Relaxed structures: Hf3S5Se

The amount of Bi in Hf3S5Se was varied, by putting it in place of one S atom (site 4 of 5) in cells of 36 and 9 atoms. In each cell the atoms and the lattice relaxed.

Bi substituting for S (site 4 of 5) in Hf3S5Se (P3m1), 5% Bi, relaxed in PBE+D3(BJ) (VASP):
{"group": "P3m1", "cell": {"a": 7.223, "c": 17.829}, "sites": [["Bi", "1a", 0, 0, 0.7805], ["Hf", "1b", "1/3", "2/3", 0.0048], ["Hf", "1b", "1/3", "2/3", 0.329], ["Hf", "1b", "1/3", "2/3", 0.6691], ["Hf", "3d", 0.3332, 0.1666, 0.3293], ["Hf", "3d", 0.3346, 0.1673, 0.0079], ["Hf", "3d", 0.3387, 0.1693, 0.6623], ["S", "1a", 0, 0, 0.0882], ["S", "1a", 0, 0, 0.4107], ["S", "1c", "2/3", "1/3", 0.2482], ["S", "1c", "2/3", "1/3", 0.9251], ["S", "3d", 0.0005, 0.5002, 0.4105], ["S", "3d", 0.0018, 0.5009, 0.0881], ["S", "3d", 0.1656, 0.3313, 0.9254], ["S", "3d", 0.1665, 0.333, 0.248], ["S", "3d", 0.5007, 0.0014, 0.7468], ["Se", "1c", "2/3", "1/3", 0.5703], ["Se", "3d", 0.1679, 0.3358, 0.573]]}

Bi substituting for S (site 4 of 5) in Hf3S5Se (P3m1), 20% Bi, relaxed in PBE+D3(BJ) (VASP):
9
Lattice="3.5894 0 0 -1.7947 3.1085 0 0 0 18.4965" pbc="T T T"
Hf 0 2.072 0.287
S 1.795 1.036 1.74
S 0 0 4.58
Hf 0 2.072 6.037
S 1.795 1.036 7.502
Se 0 0 10.354
Hf 0 2.072 11.929
Bi 1.795 1.036 14.248
S 0 0 17.309
